Relaxed structures: BaFe2As2

Biaxial strain was applied to BaFe2As2 in the (001) plane. Positive strain is tensile. The atoms and the rest of the lattice relaxed, so that the only stress is the imposed one.

BaFe2As2 (I4/mmm), relaxed in PBEsol (VASP):
{"group": "I4/mmm", "cell": {"a": 3.909, "c": 12.336}, "sites": [["As", "4e", 0, 0, 0.3468], ["Ba", "2a", 0, 0, 0], ["Fe", "4d", 0, 0.5, 0.25]]}

BaFe2As2 (I4/mmm), relaxed in MS2 (VASP):
{"group": "I4/mmm", "cell": {"a": 3.897, "c": 12.521}, "sites": [["As", "4e", 0, 0, 0.3456], ["Ba", "2a", 0, 0, 0], ["Fe", "4d", 0, 0.5, 0.25]]}

BaFe2As2 (I4/mmm), +1% biaxial strain in the (001) plane, relaxed in PBEsol (VASP):
{"group": "I4/mmm", "cell": {"a": 3.948, "c": 12.171}, "sites": [["As", "4e", 0, 0, 0.3463], ["Ba", "2a", 0, 0, 0], ["Fe", "4d", 0, 0.5, 0.25]]}

BaFe2As2 (I4/mmm), +1% biaxial strain in the (001) plane, relaxed in MS2 (VASP):
{"group": "I4/mmm", "cell": {"a": 3.936, "c": 12.332}, "sites": [["As", "4e", 0, 0, 0.3449], ["Ba", "2a", 0, 0, 0], ["Fe", "4d", 0, 0.5, 0.25]]}

BaFe2As2 (I4/mmm), +2% biaxial strain in the (001) plane, relaxed in PBEsol (VASP):
{"group": "I4/mmm", "cell": {"a": 3.987, "c": 12.011}, "sites": [["As", "4e", 0, 0, 0.3458], ["Ba", "2a", 0, 0, 0], ["Fe", "4d", 0, 0.5, 0.25]]}

BaFe2As2 (I4/mmm), +2% biaxial strain in the (001) plane, relaxed in MS2 (VASP):
{"group": "I4/mmm", "cell": {"a": 3.975, "c": 12.155}, "sites": [["As", "4e", 0, 0, 0.3442], ["Ba", "2a", 0, 0, 0], ["Fe", "4d", 0, 0.5, 0.25]]}

BaFe2As2 (I4/mmm), +3% biaxial strain in the (001) plane, relaxed in PBEsol (VASP):
{"group": "I4/mmm", "cell": {"a": 4.026, "c": 11.858}, "sites": [["As", "4e", 0, 0, 0.3454], ["Ba", "2a", 0, 0, 0], ["Fe", "4d", 0, 0.5, 0.25]]}

BaFe2As2 (I4/mmm), +3% biaxial strain in the (001) plane, relaxed in MS2 (VASP):
{"group": "I4/mmm", "cell": {"a": 4.014, "c": 11.983}, "sites": [["As", "4e", 0, 0, 0.3436], ["Ba", "2a", 0, 0, 0], ["Fe", "4d", 0, 0.5, 0.25]]}

BaFe2As2 (I4/mmm), +3% biaxial strain in the (001) plane, other dimensions held, relaxed in PBEsol (VASP):
{"group": "I4/mmm", "cell": {"a": 4.026, "c": 12.336}, "sites": [["As", "4e", 0, 0, 0.3432], ["Ba", "2a", 0, 0, 0], ["Fe", "4d", 0, 0.5, 0.25]]}

BaFe2As2 (I4/mmm), +3% biaxial strain in the (001) plane, other dimensions held, relaxed in MS2 (VASP):
{"group": "I4/mmm", "cell": {"a": 4.014, "c": 12.521}, "sites": [["As", "4e", 0, 0, 0.3415], ["Ba", "2a", 0, 0, 0], ["Fe", "4d", 0, 0.5, 0.25]]}
